Relaxed structures: Sc4Ni2ZnGa

In Sc4Ni2ZnGa, one Ni atom in 8 was replaced by Li or Pt. All runs used one cell of 32 atoms, in which the atoms and the lattice relaxed.

Sc4Ni2ZnGa (R-3m), relaxed in r2SCAN+rVV10:
{"group": "R-3m", "cell": {"a": 4.572, "c": 22.419}, "sites": [["Ga", "3b", 0, 0, 0.5], ["Ni", "6c", 0, 0, 0.2494], ["Sc", "6c", 0, 0, 0.1242], ["Sc", "6c", 0, 0, 0.3743], ["Zn", "3a", 0, 0, 0]]}

Sc4Ni2ZnGa (R-3m), relaxed in HSE06:
{"group": "R-3m", "cell": {"a": 4.605, "c": 22.586}, "sites": [["Ga", "3b", 0, 0, 0.5], ["Ni", "6c", 0, 0, 0.2492], ["Sc", "6c", 0, 0, 0.1246], ["Sc", "6c", 0, 0, 0.3747], ["Zn", "3a", 0, 0, 0]]}

Sc4Ni2ZnGa (R-3m), relaxed in HSE12:
{"group": "R-3m", "cell": {"a": 4.602, "c": 22.573}, "sites": [["Ga", "3b", 0, 0, 0.5], ["Ni", "6c", 0, 0, 0.2491], ["Sc", "6c", 0, 0, 0.1246], ["Sc", "6c", 0, 0, 0.3748], ["Zn", "3a", 0, 0, 0]]}

Li substituting for Ni in Sc4Ni2ZnGa (R-3m), 1 in 8, relaxed in r2SCAN:
{"group": "R3m", "cell": {"a": 9.18, "c": 22.815}, "sites": [["Ga", "3a", 0, 0, 0.9913], ["Ga", "9b", 0.1742, 0.3483, 0.3369], ["Li", "3a", 0, 0, 0.7431], ["Ni", "3a", 0, 0, 0.2331], ["Ni", "9b", 0.1741, 0.3482, 0.5906], ["Ni", "9b", 0.1751, 0.3503, 0.0884], ["Sc", "3a", 0, 0, 0.1225], ["Sc", "3a", 0, 0, 0.3729], ["Sc", "3a", 0, 0, 0.6175], ["Sc", "3a", 0, 0, 0.8743], ["Sc", "9b", 0.0005, 0.5002, 0.8758], ["Sc", "9b", 0.006, 0.503, 0.1274], ["Sc", "9b", 0.1714, 0.3427, 0.9571], ["Sc", "9b", 0.1746, 0.3492, 0.7088], ["Zn", "3a", 0, 0, 0.4921], ["Zn", "9b", 0.1685, 0.337, 0.8328]]}

Li substituting for Ni in Sc4Ni2ZnGa (R-3m), 1 in 8, relaxed in PBEsol:
{"group": "R3m", "cell": {"a": 9.103, "c": 22.617}, "sites": [["Ga", "3a", 0, 0, 0.0083], ["Ga", "9b", 0.0147, 0.5073, 0.9967], ["Li", "3a", 0, 0, 0.2568], ["Ni", "3a", 0, 0, 0.7656], ["Ni", "9b", 0.0143, 0.5072, 0.7428], ["Ni", "9b", 0.0163, 0.5082, 0.2454], ["Sc", "3a", 0, 0, 0.1257], ["Sc", "3a", 0, 0, 0.3824], ["Sc", "3a", 0, 0, 0.6273], ["Sc", "3a", 0, 0, 0.8774], ["Sc", "9b", 0.009, 0.5045, 0.3761], ["Sc", "9b", 0.0154, 0.5077, 0.6244], ["Sc", "9b", 0.1668, 0.3336, 0.4577], ["Sc", "9b", 0.1694, 0.3389, 0.2061], ["Zn", "3a", 0, 0, 0.5077], ["Zn", "9b", 0.0033, 0.5016, 0.5004]]}

Li substituting for Ni in Sc4Ni2ZnGa (R-3m), 1 in 8, relaxed in r2SCAN+rVV10:
{"group": "R3m", "cell": {"a": 9.153, "c": 22.711}, "sites": [["Ga", "3a", 0, 0, 0.0082], ["Ga", "9b", 0.0146, 0.5073, 0.9964], ["Li", "3a", 0, 0, 0.2566], ["Ni", "3a", 0, 0, 0.7659], ["Ni", "9b", 0.0137, 0.5068, 0.7434], ["Ni", "9b", 0.0157, 0.5078, 0.2457], ["Sc", "3a", 0, 0, 0.1256], ["Sc", "3a", 0, 0, 0.3823], ["Sc", "3a", 0, 0, 0.6273], ["Sc", "3a", 0, 0, 0.8773], ["Sc", "9b", 0.0092, 0.5046, 0.3761], ["Sc", "9b", 0.0153, 0.5077, 0.6244], ["Sc", "9b", 0.1669, 0.3338, 0.4576], ["Sc", "9b", 0.1696, 0.3392, 0.2058], ["Zn", "3a", 0, 0, 0.5076], ["Zn", "9b", 0.0031, 0.5015, 0.5004]]}

Li substituting for Ni in Sc4Ni2ZnGa (R-3m), 1 in 8, relaxed in HSE06:
{"group": "R3m", "cell": {"a": 9.194, "c": 23.164}, "sites": [["Ga", "3a", 0, 0, 0.9893], ["Ga", "9b", 0.1744, 0.3487, 0.3352], ["Li", "3a", 0, 0, 0.7427], ["Ni", "3a", 0, 0, 0.2288], ["Ni", "9b", 0.1767, 0.3533, 0.5956], ["Ni", "9b", 0.1776, 0.3552, 0.0932], ["Sc", "3a", 0, 0, 0.1216], ["Sc", "3a", 0, 0, 0.3745], ["Sc", "3a", 0, 0, 0.6181], ["Sc", "3a", 0, 0, 0.8745], ["Sc", "9b", 0.0064, 0.5032, 0.1251], ["Sc", "9b", 0.1672, 0.3343, 0.2086], ["Sc", "9b", 0.1713, 0.3425, 0.9558], ["Sc", "9b", 0.1754, 0.3509, 0.7082], ["Zn", "3a", 0, 0, 0.4911], ["Zn", "9b", 0.1696, 0.3392, 0.8314]]}

Li substituting for Ni in Sc4Ni2ZnGa (R-3m), 1 in 8, relaxed in HSE12:
{"group": "R3m", "cell": {"a": 9.184, "c": 23.219}, "sites": [["Ga", "3a", 0, 0, 0.9888], ["Ga", "9b", 0.1745, 0.3491, 0.3348], ["Li", "3a", 0, 0, 0.7426], ["Ni", "3a", 0, 0, 0.2279], ["Ni", "9b", 0.1772, 0.3545, 0.5969], ["Ni", "9b", 0.1782, 0.3563, 0.0944], ["Sc", "3a", 0, 0, 0.1215], ["Sc", "3a", 0, 0, 0.3749], ["Sc", "3a", 0, 0, 0.6182], ["Sc", "3a", 0, 0, 0.8746], ["Sc", "9b", 0.0067, 0.5033, 0.1246], ["Sc", "9b", 0.1674, 0.3348, 0.2084], ["Sc", "9b", 0.1713, 0.3426, 0.9554], ["Sc", "9b", 0.1757, 0.3514, 0.7081], ["Zn", "3a", 0, 0, 0.4907], ["Zn", "9b", 0.1699, 0.3398, 0.831]]}

Pt substituting for Ni in Sc4Ni2ZnGa (R-3m), 1 in 8, relaxed in r2SCAN:
{"group": "R3m", "cell": {"a": 9.174, "c": 22.687}, "sites": [["Ga", "3a", 0, 0, 0.9933], ["Ga", "9b", 0.1721, 0.3443, 0.335], ["Ni", "3a", 0, 0, 0.7386], ["Ni", "9b", 0.1738, 0.3476, 0.0881], ["Ni", "9b", 0.1742, 0.3485, 0.589], ["Pt", "3a", 0, 0, 0.2429], ["Sc", "3a", 0, 0, 0.121], ["Sc", "3a", 0, 0, 0.3737], ["Sc", "3a", 0, 0, 0.621], ["Sc", "3a", 0, 0, 0.8724], ["Sc", "9b", 0.1673, 0.3346, 0.9586], ["Sc", "9b", 0.1684, 0.3367, 0.4589], ["Sc", "9b", 0.1688, 0.3376, 0.7098], ["Sc", "9b", 0.1709, 0.3417, 0.2079], ["Zn", "3a", 0, 0, 0.4917], ["Zn", "9b", 0.1704, 0.3409, 0.8345]]}

Pt substituting for Ni in Sc4Ni2ZnGa (R-3m), 1 in 8, relaxed in PBEsol:
{"group": "R3m", "cell": {"a": 9.091, "c": 22.542}, "sites": [["Ga", "3a", 0, 0, 0.0069], ["Ga", "9b", 0.0112, 0.5056, 0.9984], ["Ni", "3a", 0, 0, 0.2626], ["Ni", "9b", 0.0152, 0.5076, 0.2452], ["Ni", "9b", 0.016, 0.508, 0.7437], ["Pt", "3a", 0, 0, 0.7576], ["Sc", "3a", 0, 0, 0.1275], ["Sc", "3a", 0, 0, 0.3793], ["Sc", "3a", 0, 0, 0.6265], ["Sc", "3a", 0, 0, 0.8794], ["Sc", "9b", 0.0013, 0.5007, 0.3747], ["Sc", "9b", 0.0044, 0.5022, 0.8746], ["Sc", "9b", 0.0044, 0.5022, 0.6233], ["Sc", "9b", 0.0095, 0.5047, 0.1254], ["Zn", "3a", 0, 0, 0.5088], ["Zn", "9b", 0.0088, 0.5044, 0.4984]]}

Pt substituting for Ni in Sc4Ni2ZnGa (R-3m), 1 in 8, relaxed in r2SCAN+rVV10:
{"group": "R3m", "cell": {"a": 9.145, "c": 22.589}, "sites": [["Ga", "3a", 0, 0, 0.0065], ["Ga", "9b", 0.0104, 0.5052, 0.9983], ["Ni", "3a", 0, 0, 0.2608], ["Ni", "9b", 0.0136, 0.5068, 0.2458], ["Ni", "9b", 0.0144, 0.5072, 0.7448], ["Pt", "3a", 0, 0, 0.7566], ["Sc", "3a", 0, 0, 0.1278], ["Sc", "3a", 0, 0, 0.3789], ["Sc", "3a", 0, 0, 0.6263], ["Sc", "3a", 0, 0, 0.879], ["Sc", "9b", 0.001, 0.5005, 0.3747], ["Sc", "9b", 0.0035, 0.5018, 0.8743], ["Sc", "9b", 0.0041, 0.502, 0.6234], ["Sc", "9b", 0.0084, 0.5042, 0.1254], ["Zn", "3a", 0, 0, 0.508], ["Zn", "9b", 0.0075, 0.5037, 0.4987]]}

Pt substituting for Ni in Sc4Ni2ZnGa (R-3m), 1 in 8, relaxed in HSE06 (doubtful: the result may have an error that comes from the set-up or the analysis):
{"group": "R3m", "cell": {"a": 9.119, "c": 23.477}, "sites": [["Ga", "3a", 0, 0, 0.0099], ["Ga", "9b", 0.0166, 0.5083, 0], ["Ni", "3a", 0, 0, 0.2718], ["Ni", "9b", 0.0199, 0.51, 0.2368], ["Ni", "9b", 0.0201, 0.5101, 0.735], ["Pt", "3a", 0, 0, 0.7656], ["Sc", "3a", 0, 0, 0.1241], ["Sc", "3a", 0, 0, 0.3801], ["Sc", "3a", 0, 0, 0.6244], ["Sc", "3a", 0, 0, 0.8808], ["Sc", "9b", 0.0074, 0.5037, 0.8782], ["Sc", "9b", 0.0076, 0.5038, 0.3773], ["Sc", "9b", 0.0087, 0.5044, 0.6239], ["Sc", "9b", 0.0133, 0.5067, 0.1252], ["Zn", "3a", 0, 0, 0.5121], ["Zn", "9b", 0.014, 0.507, 0.5005]]}

Pt substituting for Ni in Sc4Ni2ZnGa (R-3m), 1 in 8, relaxed in HSE12 (doubtful: the result may have an error that comes from the set-up or the analysis):
{"group": "R3m", "cell": {"a": 9.095, "c": 23.652}, "sites": [["Ga", "3a", 0, 0, 0.0103], ["Ga", "9b", 0.0175, 0.5087, 0.0005], ["Ni", "3a", 0, 0, 0.2733], ["Ni", "9b", 0.0189, 0.5094, 0.733], ["Ni", "9b", 0.0193, 0.5097, 0.2348], ["Pt", "3a", 0, 0, 0.7677], ["Sc", "3a", 0, 0, 0.1233], ["Sc", "3a", 0, 0, 0.38], ["Sc", "3a", 0, 0, 0.6235], ["Sc", "3a", 0, 0, 0.881], ["Sc", "9b", 0.0085, 0.5042, 0.8791], ["Sc", "9b", 0.0093, 0.5047, 0.3782], ["Sc", "9b", 0.0096, 0.5048, 0.624], ["Sc", "9b", 0.0146, 0.5073, 0.1253], ["Zn", "3a", 0, 0, 0.5124], ["Zn", "9b", 0.0158, 0.5079, 0.5012]]}
